Relaxed structures: FeGa3

The amount of Mn in FeGa3 was varied, by putting it in place of one Fe atom in cells of 32 and 16 atoms. In each cell the atoms and the lattice relaxed.

Mn substituting for Fe in FeGa3 (P42/mnm), 12.5% Mn, spin-polarized, relaxed in PBEsol (GPAW):
{"group": "Imm2", "cell": {"a": 8.786, "b": 13.034, "c": 8.743}, "sites": [["Fe", "2a", 0, 0, 0.1572], ["Fe", "2a", 0, 0, 0.844], ["Fe", "2b", 0, 0.5, 0.8495], ["Fe", "8e", 0.1549, 0.2516, 0.5002], ["Ga", "4c", 0.2483, 0, 0.7473], ["Ga", "4c", 0.2499, 0, 0.2513], ["Ga", "4d", 0, 0.1325, 0.657], ["Ga", "4d", 0, 0.1326, 0.3438], ["Ga", "4d", 0, 0.3695, 0.6574], ["Ga", "4d", 0, 0.37, 0.342], ["Ga", "8e", 0.1568, 0.1178, 0.9998], ["Ga", "8e", 0.1572, 0.3773, 0.001], ["Ga", "8e", 0.2499, 0.2495, 0.2503], ["Mn", "2b", 0, 0.5, 0.1466]]}

Mn substituting for Fe in FeGa3 (P42/mnm), 25% Mn, spin-polarized, relaxed in PBEsol (GPAW):
{"group": "Amm2", "cell": {"a": 6.547, "b": 8.799, "c": 8.724}, "sites": [["Fe", "2b", 0.5, 0, 0.1509], ["Fe", "4d", 0, 0.1539, 0.4996], ["Ga", "4c", 0.2368, 0, 0.342], ["Ga", "4c", 0.2376, 0, 0.6578], ["Ga", "4d", 0, 0.2497, 0.7494], ["Ga", "4e", 0.5, 0.2483, 0.2514], ["Ga", "8f", 0.2575, 0.1585, 0.9993], ["Mn", "2b", 0.5, 0, 0.8518]]}
